Tetragonal Mo8Ir from first principles

This crystal was modelled from V8Ir (I4/mmm) by replacing V by Mo.

VASP relaxed the cell in r2SCAN, with PBE PAW potentials (Mo_sv, Ir), a 500 eV cutoff, Gaussian smearing of 0.1 eV. A copy was also relaxed with PBEsol (VASP) and the machine-learned potential PET-OMat-S.

Computing times, on virtual CPUs of a shared Intel Xeon server
Method | k-points | One run
r2SCAN (VASP) | 10×10×10 | not given
r2SCAN (GPAW) | 10×10×10 | 14 min on 8 CPUs
PBEsol (VASP) | 10×10×10 | not given
MS0 (VASP) | 10×10×10 | not given
PET-OMat-S | n/a | under 1 s on 1 CPU
One run is the wall time to compute the 9-atom cell from scratch, at fixed geometry with those k-points, plus any analysis of its bands, orbitals and charges, which differs between methods.

A machine-learned potential finds that this structure, once disturbed, distorts and gains at least 13 meV per atom. The density of states is a broadened average over interpolated bands, and can be 20% or more from the value at the Fermi level itself.

Property | r2SCAN | PBEsol | PET-OMat-S
Formation energy (eV/atom) | 0.054 | 0.059 | 0.051
Volume per atom (Å³) | 15.61 | 15.28 | 15.70
Bulk modulus (GPa) | n/a | n/a | 249
Density of states at E_F (states/eV per atom) | 0.93 | 1.00 | n/a

It has no band gap in r2SCAN, and the states at the Fermi level are mainly Mo d.

At 0 K, PET-OMat-S finds it unstable, with imaginary vibration in a supercell of 18 atoms (down to 101i cm⁻¹). In r2SCAN it is unstable against its elements.

Tetragonal, I4/mmm (No. 139), with a = 9.398 Å, c = 3.181 Å
Mo 8h (0.331, 0.331, 0), 8i (0, 0.331, 0)
Ir 2a (0, 0, 0)